Monoclinic Mg2BeCd2HgS6 from first principles

This crystal was built from Be3Cd2HgTe6 (Pm; itself made from CdTe by substitution) by replacing 66.7% of the Be by Mg in an ordered pattern, then replacing Te by S.

How was it computed?
Structure relaxed by r2SCAN in the program VASP. Also run on that structure: the hybrid PBE0 (VASP). Relaxed separately: PBEsol (VASP).

Computing times, on virtual CPUs of a shared Intel Xeon server
Method | k-points | One run
r2SCAN (VASP) | 4×6×3 | not given
r2SCAN (GPAW) | 4×6×3 | 13 min on 8 CPUs
PBEsol (VASP) | 4×6×3 | not given
SCAN (VASP) | 4×6×3 | not given
PBE0 (VASP) | 2×3×2 | not given
One run is the wall time to compute the 12-atom cell from scratch, at fixed geometry with those k-points, plus any analysis of its bands, orbitals and charges, which differs between methods.

Spin-orbit coupling is left out of the properties listed below, though the crystal holds Hg. The formation energy's elemental references include the S8 molecule.

Where are the atoms?
The crystal is monoclinic (Pm). Its primitive cell in fractional coordinates:
a, b, c = 6.911, 3.97, 9.825 Å; α, β, γ = 90°, 90.44°, 90°
Mg 0.9884 0 0.9997
Mg 0.3426 0 0.3327
Be 0.6753 0 0.6635
Cd 0.8309 0.5 0.3469
Cd 0.1678 0.5 0.6688
S 0.5351 0.5 0.7246
S 0.9619 0 0.7491
S 0.1819 0.5 0.4122
S 0.3206 0 0.0839
S 0.6584 0 0.4492
S 0.8369 0.5 0.0899
Hg 0.5001 0.5 0.9794

What is known of its stability?
At 0 K, the machine-learned potential PET-OMat-S finds no imaginary vibration in a supercell of 48 atoms.

What does the calculation predict?
Property | r2SCAN | PBE0 | PBEsol
Band gap (eV) | 2.08 | 3.38 | 1.58
Formation energy (eV/atom) | −1.005 | n/a | −0.844
Volume per atom (Å³) | 22.47 | n/a | 22.07
Harmonic-mean electron mass (m_e) | 0.228 | n/a | 0.194
Harmonic-mean hole mass (m_e) | 0.54 | n/a | 0.46

In r2SCAN the gap is direct; the valence edge is mainly S p; the conduction edge is mainly S s and Hg s.